Relaxed structures: Ba2Au2SnAs

In Ba2Au2SnAs, one As atom in 4 was replaced by Zn, Ga or Ge. All runs used one cell of 24 atoms, in which the atoms and the lattice relaxed.

Ba2Au2SnAs (P-6m2), relaxed in HSE06:
{"group": "P-6m2", "cell": {"a": 4.635, "c": 9.663}, "sites": [["As", "1c", "1/3", "2/3", 0], ["Au", "1a", 0, 0, 0], ["Au", "1d", "1/3", "2/3", 0.5], ["Ba", "2i", "2/3", "1/3", 0.2338], ["Sn", "1b", 0, 0, 0.5]]}

Ba2Au2SnAs (P-6m2), relaxed in HSE12s:
{"group": "P-6m2", "cell": {"a": 4.638, "c": 9.664}, "sites": [["As", "1c", "1/3", "2/3", 0], ["Au", "1a", 0, 0, 0], ["Au", "1d", "1/3", "2/3", 0.5], ["Ba", "2i", "2/3", "1/3", 0.2334], ["Sn", "1b", 0, 0, 0.5]]}

Zn substituting for As in Ba2Au2SnAs (P-6m2), 1 in 4, relaxed in r2SCAN:
{"group": "P-6m2", "cell": {"a": 9.354, "c": 9.464}, "sites": [["As", "3j", 0.0008, 0.5004, 0], ["Au", "1b", 0, 0, 0.5], ["Au", "1c", "1/3", "2/3", 0], ["Au", "3j", 0.3243, 0.1622, 0], ["Au", "3k", 0.501, 0.0019, 0.5], ["Ba", "2i", "2/3", "1/3", 0.2378], ["Ba", "6n", 0.1711, 0.3423, 0.2391], ["Sn", "1d", "1/3", "2/3", 0.5], ["Sn", "3k", 0.3315, 0.1658, 0.5], ["Zn", "1a", 0, 0, 0]]}

Zn substituting for As in Ba2Au2SnAs (P-6m2), 1 in 4, relaxed in PBEsol:
{"group": "P-6m2", "cell": {"a": 9.275, "c": 9.249}, "sites": [["As", "3j", 0.0008, 0.5004, 0], ["Au", "1b", 0, 0, 0.5], ["Au", "1c", "1/3", "2/3", 0], ["Au", "3j", 0.3285, 0.1642, 0], ["Au", "3k", 0.5009, 0.0017, 0.5], ["Ba", "2i", "2/3", "1/3", 0.2386], ["Ba", "6n", 0.1708, 0.3416, 0.2386], ["Sn", "1d", "1/3", "2/3", 0.5], ["Sn", "3k", 0.3315, 0.1657, 0.5], ["Zn", "1a", 0, 0, 0]]}

Zn substituting for As in Ba2Au2SnAs (P-6m2), 1 in 4, relaxed in HSE06:
{"group": "P-6m2", "cell": {"a": 9.349, "c": 9.531}, "sites": [["As", "3j", 0.0018, 0.5009, 0], ["Au", "1b", 0, 0, 0.5], ["Au", "1c", "1/3", "2/3", 0], ["Au", "3j", 0.3324, 0.1662, 0], ["Au", "3k", 0.5009, 0.0018, 0.5], ["Ba", "2i", "2/3", "1/3", 0.2391], ["Ba", "6n", 0.1717, 0.3433, 0.2401], ["Sn", "1d", "1/3", "2/3", 0.5], ["Sn", "3k", 0.3315, 0.1657, 0.5], ["Zn", "1a", 0, 0, 0]]}

Zn substituting for As in Ba2Au2SnAs (P-6m2), 1 in 4, relaxed in HSE12s:
{"group": "P-6m2", "cell": {"a": 9.356, "c": 9.533}, "sites": [["As", "3j", 0.0019, 0.5009, 0], ["Au", "1b", 0, 0, 0.5], ["Au", "1c", "1/3", "2/3", 0], ["Au", "3j", 0.3329, 0.1664, 0], ["Au", "3k", 0.501, 0.0019, 0.5], ["Ba", "2i", "2/3", "1/3", 0.2388], ["Ba", "6n", 0.1718, 0.3436, 0.2401], ["Sn", "1d", "1/3", "2/3", 0.5], ["Sn", "3k", 0.3314, 0.1657, 0.5], ["Zn", "1a", 0, 0, 0]]}

Ga substituting for As in Ba2Au2SnAs (P-6m2), 1 in 4, relaxed in r2SCAN:
{"group": "P-6m2", "cell": {"a": 9.354, "c": 9.48}, "sites": [["As", "3j", 0.5012, 0.0024, 0], ["Au", "1b", 0, 0, 0.5], ["Au", "1c", "1/3", "2/3", 0], ["Au", "3j", 0.3169, 0.1584, 0], ["Au", "3k", 0.5011, 0.0022, 0.5], ["Ba", "2i", "2/3", "1/3", 0.2367], ["Ba", "6n", 0.1717, 0.3433, 0.239], ["Ga", "1a", 0, 0, 0], ["Sn", "1d", "1/3", "2/3", 0.5], ["Sn", "3k", 0.3318, 0.1659, 0.5]]}

Ga substituting for As in Ba2Au2SnAs (P-6m2), 1 in 4, relaxed in PBEsol:
{"group": "P-6m2", "cell": {"a": 9.275, "c": 9.267}, "sites": [["As", "3j", 0.5011, 0.0023, 0], ["Au", "1b", 0, 0, 0.5], ["Au", "1c", "1/3", "2/3", 0], ["Au", "3j", 0.3214, 0.1607, 0], ["Au", "3k", 0.501, 0.0021, 0.5], ["Ba", "2i", "2/3", "1/3", 0.2377], ["Ba", "6n", 0.1715, 0.3429, 0.2385], ["Ga", "1a", 0, 0, 0], ["Sn", "1d", "1/3", "2/3", 0.5], ["Sn", "3k", 0.3316, 0.1658, 0.5]]}

Ga substituting for As in Ba2Au2SnAs (P-6m2), 1 in 4, relaxed in HSE06:
{"group": "P-6m2", "cell": {"a": 9.349, "c": 9.516}, "sites": [["As", "3j", 0.5011, 0.0022, 0], ["Au", "1b", 0, 0, 0.5], ["Au", "1c", "1/3", "2/3", 0], ["Au", "3j", 0.3192, 0.1596, 0], ["Au", "3k", 0.501, 0.0019, 0.5], ["Ba", "2i", "2/3", "1/3", 0.2354], ["Ba", "6n", 0.1722, 0.3443, 0.2379], ["Ga", "1a", 0, 0, 0], ["Sn", "1d", "1/3", "2/3", 0.5], ["Sn", "3k", 0.3319, 0.166, 0.5]]}

Ga substituting for As in Ba2Au2SnAs (P-6m2), 1 in 4, relaxed in HSE12s:
{"group": "P-6m2", "cell": {"a": 9.351, "c": 9.533}, "sites": [["As", "3j", 0.5009, 0.0019, 0], ["Au", "1b", 0, 0, 0.5], ["Au", "1c", "1/3", "2/3", 0], ["Au", "3j", 0.3197, 0.1598, 0], ["Au", "3k", 0.501, 0.002, 0.5], ["Ba", "2i", "2/3", "1/3", 0.2346], ["Ba", "6n", 0.172, 0.3441, 0.2378], ["Ga", "1a", 0, 0, 0], ["Sn", "1d", "1/3", "2/3", 0.5], ["Sn", "3k", 0.332, 0.166, 0.5]]}

Ge substituting for As in Ba2Au2SnAs (P-6m2), 1 in 4, relaxed in r2SCAN:
{"group": "P-6m2", "cell": {"a": 9.249, "c": 9.727}, "sites": [["As", "3j", 0.5003, 0.0006, 0], ["Au", "1b", 0, 0, 0.5], ["Au", "1c", "1/3", "2/3", 0], ["Au", "3j", 0.3233, 0.1616, 0], ["Au", "3k", 0.5003, 0.0007, 0.5], ["Ba", "2i", "2/3", "1/3", 0.2326], ["Ba", "6n", 0.1672, 0.3344, 0.2368], ["Ge", "1a", 0, 0, 0], ["Sn", "1d", "1/3", "2/3", 0.5], ["Sn", "3k", 0.3341, 0.1671, 0.5]]}

Ge substituting for As in Ba2Au2SnAs (P-6m2), 1 in 4, relaxed in PBEsol:
{"group": "P-6m2", "cell": {"a": 9.178, "c": 9.505}, "sites": [["As", "3j", 0.5005, 0.0009, 0], ["Au", "1b", 0, 0, 0.5], ["Au", "1c", "1/3", "2/3", 0], ["Au", "3j", 0.3254, 0.1627, 0], ["Au", "3k", 0.5002, 0.0004, 0.5], ["Ba", "2i", "2/3", "1/3", 0.2334], ["Ba", "6n", 0.1675, 0.335, 0.2368], ["Ge", "1a", 0, 0, 0], ["Sn", "1d", "1/3", "2/3", 0.5], ["Sn", "3k", 0.3339, 0.1669, 0.5]]}

Ge substituting for As in Ba2Au2SnAs (P-6m2), 1 in 4, relaxed in HSE06:
{"group": "P-6m2", "cell": {"a": 9.241, "c": 9.787}, "sites": [["As", "3j", 0.5002, 0.0004, 0], ["Au", "1b", 0, 0, 0.5], ["Au", "1c", "1/3", "2/3", 0], ["Au", "3j", 0.3247, 0.1624, 0], ["Au", "3k", 0.5001, 0.0002, 0.5], ["Ba", "2i", "2/3", "1/3", 0.2323], ["Ba", "6n", 0.167, 0.3341, 0.2366], ["Ge", "1a", 0, 0, 0], ["Sn", "1d", "1/3", "2/3", 0.5], ["Sn", "3k", 0.3343, 0.1672, 0.5]]}

Ge substituting for As in Ba2Au2SnAs (P-6m2), 1 in 4, relaxed in HSE12s:
{"group": "P-6m2", "cell": {"a": 9.248, "c": 9.784}, "sites": [["As", "3j", 0.5002, 0.0004, 0], ["Au", "1b", 0, 0, 0.5], ["Au", "1c", "1/3", "2/3", 0], ["Au", "3j", 0.3245, 0.1623, 0], ["Au", "3k", 0.5001, 0.0003, 0.5], ["Ba", "2i", "2/3", "1/3", 0.2314], ["Ba", "6n", 0.1671, 0.3342, 0.2359], ["Ge", "1a", 0, 0, 0], ["Sn", "1d", "1/3", "2/3", 0.5], ["Sn", "3k", 0.3343, 0.1672, 0.5]]}
